Fe3PtPdNi (Amm2)

The starting structure is that of NiFe (P4/mmm), with 1/3 of the Ni replaced by Pd and 1/3 of the Ni replaced by Pt in one ordered arrangement.

How was it computed?
VASP relaxed the cell in PBE, with PBE PAW potentials (Fe, Ni, Pd, Pt), a 450 eV cutoff, Gaussian smearing of 0.1 eV. A copy was also relaxed with the machine-learned potential SevenNet-0.

Computing times, on virtual CPUs of a shared server
Method | k-points | One run
PBE (VASP) | 12×5×5 | 2.3 min on 16 CPUs
SevenNet-0 | n/a | under 1 s on 1 CPU
One run is the wall time to compute the 12-atom cell from scratch, at fixed geometry with those k-points, plus any analysis of its bands, orbitals and charges, which differs between methods.

The density of states is a broadened average over interpolated bands, and can be 20% or more from the value at the Fermi level itself. The spins were started parallel, and another order may lie lower. The k-mesh alone can make changes of about 3% in the density of states, so its trend here is hardly resolved.

Where are the atoms?
The crystal is orthorhombic, Amm2 (No. 38), with a = 2.674 Å, b = 7.379 Å, c = 15.956 Å. Its sites are Fe 4d (0, 0.234, 0.2506), 4d (0, 0.242, 0.4110), 4d (0, 0.243, 0.0883); Ni 2b (1/2, 0, 0.3301), 2b (1/2, 0, 0.1694); Pd 2b (1/2, 0, 0.6671), 2b (1/2, 0, 0.0033); Pt 2b (1/2, 0, 0.4973), 2b (1/2, 0, 0.8332).

What is known of its stability?
At 0 K, SevenNet-0 finds it unstable, with imaginary vibration at the zone centre (down to 64i cm⁻¹).

What does the calculation predict?
Property | PBE | SevenNet-0
Formation energy (eV/atom) | −0.103 | −0.047
Spin moment per atom (μB) | 1.66 | n/a
Volume per atom (Å³) | 13.12 | 13.10
Density of states within 0.4 eV of E_F (states/eV per atom) | 0.78 | n/a

It has no band gap in PBE. The force field EAM has no result, as it relaxes the parent to another structure.